WVO3F2 (Cmcm)

The starting structure is that of CuWO3F2 (P21/m), with Cu replaced by V.

VASP relaxed the atoms and the lattice in PBE+U, with PBE PAW potentials (O, F, V_pv, W_sv), a 520 eV cutoff, Gaussian smearing of 0.05 eV, U = 3.25 eV on V d, U = 6.2 eV on W d and 6×2×6 k-points along the computed cell's own vectors. r2SCAN was run once at that geometry, with no U, from the same starting spins. The spins are collinear and spin–orbit coupling is left out, so no moment has an orbital part. An atom's moment is the part within a sphere round it, so the atoms' moments needn't add up to the cell's. In a test, such moments on V to Ni lay typically 0.2 to 0.4 μB from measured ordered moments. In a test, a search of spin orders like the one below ended with antiparallel spins for three in four known antiferromagnets, and with parallel ones for seven in eight ferromagnets.

Computing times, on virtual CPUs of a shared Intel Xeon server
Method | k-points | Work | Runs | Total CPU time
PBE+U (VASP) | 6×2×6 | 1 cell of 14 atoms, relaxed | 6 | 4.7 h
r2SCAN (VASP) | 6×2×6 | 1 cell of 14 atoms, fixed geometry | 1 | 66 min
A total includes any relaxation, mostly from another method's geometry, and further runs for band edges, spin states, other properties or references, whose cells and meshes can differ.

The PBE+U formation energy is against the pure elements, each relaxed by the same method but with no U on V or W. It includes the fitted corrections of Wang et al. (2021) that the Materials Project uses: −0.687 eV for each O, −0.462 eV for each F, −1.700 eV for each V and −4.438 eV for each W. In a test on known compounds, such values lay typically 0.05 eV per atom from measured enthalpies, and over 0.18 in one case of ten. It doesn't show whether the crystal is stable against other compounds.

Net spin moment of the 14-atom cell: PBE+U gives 6.00 μB, r2SCAN gives 6.00 μB
Formation energy: PBE+U gives −2.514 eV/atom
Volume: PBE+U gives 13.82 Å³ per atom

In PBE+U the state given has parallel spins, and a gap at the computed k-points. Its spins started with sizes of 3 μB on V and 0.6 μB on W. The crystal was first relaxed from a start with parallel spins, and two other patterns of signs were then tried at that geometry. The first state is the one given. The nearest other had antiparallel spins that cancel, and lay within 1 meV per atom of V of it, above or below. So small a difference leaves the true order open. The relaxation kept the symmetry of the atoms and their starting spins. Any distortions of under 0.02 Å were then averaged out. The crystal started in the space group P21/m and ended in Cmcm.

The crystal is orthorhombic (Cmcm). Its 14-atom cell in fractional coordinates:
a, b, c = 3.694, 10.011, 5.547 Å; α, β, γ = 90°, 109.45°, 90°
O 0.1636 0.6136 0.8273
O 0.8364 0.3864 0.1727
O 0.8364 0.1136 0.1727
O 0.177 0.25 0.854
O 0.823 0.75 0.146
O 0.1636 0.8864 0.8273
F 0.4327 0.8934 0.3654
F 0.5673 0.1066 0.6346
F 0.5673 0.3934 0.6346
F 0.4327 0.6066 0.3654
V 0 0.5 0.5
V 0 0 0.5
W 0.7262 0.25 0.9524
W 0.2738 0.75 0.0476

Spin moments in μB, in the same order of atoms:
PBE+U: −0.04 −0.04 −0.04 0.00 0.00 −0.04 0.00 0.00 0.00 0.00 2.67 2.67 0.19 0.19
r2SCAN: −0.04 −0.04 −0.04 0.01 0.01 −0.04 0.00 0.00 0.00 0.00 2.55 2.55 0.22 0.22